Triclinic LiCaBO3 from first principles

LiCaBO3 was built from LiCdBO3 (P-1) by replacing Cd by Ca.

r2SCAN: meta-GGA DFT (our DFT code), gave the structure
HSE06: hybrid DFT (VASP), at the r2SCAN geometry
PBEsol: plane-wave DFT (our DFT code), relaxed for itself

Computing times, on virtual CPUs of a shared AMD EPYC server
Method | k-points | One run
r2SCAN (our DFT code) | 6×6×5 | 68 s on 1 CPU
PBEsol (our DFT code) | 6×6×5 | 55 s on 1 CPU
r2SCAN+D3(BJ)-ATM (our DFT code) | 6×6×5 | 36 s on 1 CPU
M06-2X (VASP) | 3×3×3 | not given
HSE06 (VASP) | 3×3×3 | not given
RPA@r2SCAN (VASP) | n/a | not given
HSE06+BSE (VASP) | 6×5×5 | not given
One run is the wall time to compute the 12-atom cell from scratch, at fixed geometry with those k-points, plus any analysis of its bands, orbitals and charges, which differs between methods. The time of a method with +BSE in its name includes its semilocal bands and screening, but not the run whose gap it borrows. The RPA's time for a cell covers about twenty starts of its program, on the primitive cell and several k-meshes, which count as one run.

The crystal is triclinic (P-1). Its primitive cell in fractional coordinates:
a, b, c = 5.003, 5.199, 6.265 Å; α, β, γ = 87.72°, 68.51°, 62.45°
Li 0.0742 0.3479 0.1469
Li 0.9258 0.6521 0.8531
B 0.2866 0.9409 0.7745
B 0.7134 0.0591 0.2255
O 0.159 0.8303 0.6632
O 0.841 0.1697 0.3368
O 0.1715 0.2398 0.8095
O 0.8285 0.7602 0.1905
O 0.483 0.2485 0.1449
O 0.517 0.7515 0.8551
Ca 0.3364 0.7279 0.2666
Ca 0.6636 0.2721 0.7334

At 0 K, r2SCAN finds no imaginary vibration at the zone centre. The RPA's numerical error is about 5 meV per atom in a crystal with a clear gap and 15 in one without, or at times three times that, so it doesn't resolve smaller differences. In RPA@r2SCAN (VASP), at the r2SCAN geometry, this crystal's formation energy from the elements is −2.890 eV/atom.

Property | Method and value
Band gap (eV) | r2SCAN gives 5.37, HSE06 gives 6.49, PBEsol gives 4.71
Formation energy (eV/atom) | r2SCAN gives −2.857, PBEsol gives −2.706
Volume per atom (Å³) | r2SCAN gives 11.06, PBEsol gives 11.04
Mean static permittivity | r2SCAN gives 7.3, PBEsol gives 7.7
Bulk modulus (GPa) | PBEsol gives 79

In r2SCAN the gap is indirect; the valence edge is mainly O p; the conduction edge is mainly Ca s and O s. M06-2X typically makes a semiconductor's gap 2.3 eV too wide. The hybrid M06-2X in the program VASP disagrees on the band gap, giving 8.98 eV. Excitons were added by the Bethe-Salpeter equation (HSE06+BSE, in VASP), on PBEsol bands moved rigidly to the gap of HSE06. In tests, such excitons' binding energies lay up to 35% above those of published calculations. The ions are held still. In a polar crystal their screening weakens the real binding, at times severalfold if it is well under 1 eV. The equation's k-mesh and limited bands can put its refractive index 5% off, or 10% near the absorption edge. HSE06's gap is often 1 to 3 eV too narrow in a wide-gap crystal, and about 1 eV in a thin film, which puts the excitons too low by as much, and an index up to 15% too high. In HSE06+BSE, the lowest direct exciton's binding energy is 0.95 eV and the mean refractive index at 589 nm is 1.75. The binding energy counts from the smallest direct gap, and that exciton is dark or weak.